Crystal record: CsRbNiC2 (P-6m2)

This crystal was derived from CsRbPtC2 (P3m1) by replacing Pt by Ni.

How was it computed?
Structure relaxed by HSE06 in our DFT code. Relaxed separately: r2SCAN (our DFT code) and the hybrid HISS+SOC (our DFT code).

Computing times, on virtual CPUs of a shared AMD EPYC server
Method | k-points | One run
HSE06 (our DFT code) | 6×6×5 | 61 s on 2 CPUs
HSE06 (VASP) | 3×3×3 | not given
r2SCAN (our DFT code) | 6×6×5 | 27 s on 1 CPU
r2SCAN+rVV10 (our DFT code) | 6×6×5 | 23 s on 1 CPU
MS0 (VASP) | 6×6×5 | not given
HISS+SOC (our DFT code) | 3×3×3 | 4.4 min on 1 CPU
PBEsol+DMFT (w2dynamics) | 10×10×10 | not given
One run is the wall time to compute the 5-atom cell from scratch, at fixed geometry with those k-points, plus any analysis of its bands, orbitals and charges, which differs between methods. Semilocal runs correct the energies, forces and stresses of HSE06 (VASP) and HISS+SOC (our DFT code) for a coarse k-mesh, and a single run's time leaves them out. DMFT's k-points and times are for primitive cells, which can have fewer atoms, and one run covers its bands and all the iterations of its loop.

An atom moved by 0.9 Å as the cell relaxed, so its bonds may not be those that it was built with. The properties listed below are for a state with no moment on Ni. The formation energy's elemental references include diamond-cubic C. HISS is a doubly range-separated hybrid on PBE, with exact exchange only at middle range.

Where are the atoms?
The crystal is hexagonal (P-6m2). Its primitive cell in POSCAR format:
CsRbNiC2
1.0
5.5124 0 0
-2.7562 4.7739 0
0 0 4.9399
C Rb Cs Ni
2 1 1 1
Direct
0.6667 0.3333 0.1965
0.6667 0.3333 0.4534
0.3333 0.6667 0.325
0 0 0.825
0.6667 0.3333 0.825

Rb has 6 C at 3.25 Å.

What is known of its stability?
At 0 K, PBEsol in our DFT code finds no imaginary vibration at the zone centre, though HISS+SOC finds a vibration that is very soft or unstable. In HSE06 it is unstable against its elements.

What does the calculation predict?
Property | HSE06 | r2SCAN | HISS+SOC
Band gap (eV) | 1.54 | 0.78 | 1.88
Formation energy (eV/atom) | 0.118 | 0.033 | n/a
Volume per atom (Å³) | 26.00 | 25.56 | 25.55
Bulk modulus (GPa) | n/a | n/a | 32
Harmonic-mean electron mass (m_e) | n/a | n/a | 0.442
Shear modulus (GPa) | n/a | n/a | 13

PBEsol in our DFT code disagrees on the harmonic-mean electron mass, giving 0.279 m_e. LDA in the program VASP disagrees on the volume per atom, giving 23.36 Å³. Dynamical mean-field theory (PBEsol+DMFT in w2dynamics; U = 8.5 eV and J = 0.93 eV on Ni d) describes the paramagnet at 600 K. Such results depend on U and J, and a gap is typically 0.6 eV off. The paramagnet is an insulator, whose states are 89% Ni d just below the gap and 7% just above. It has a gap of about 0.7 eV and no large unscreened d moment.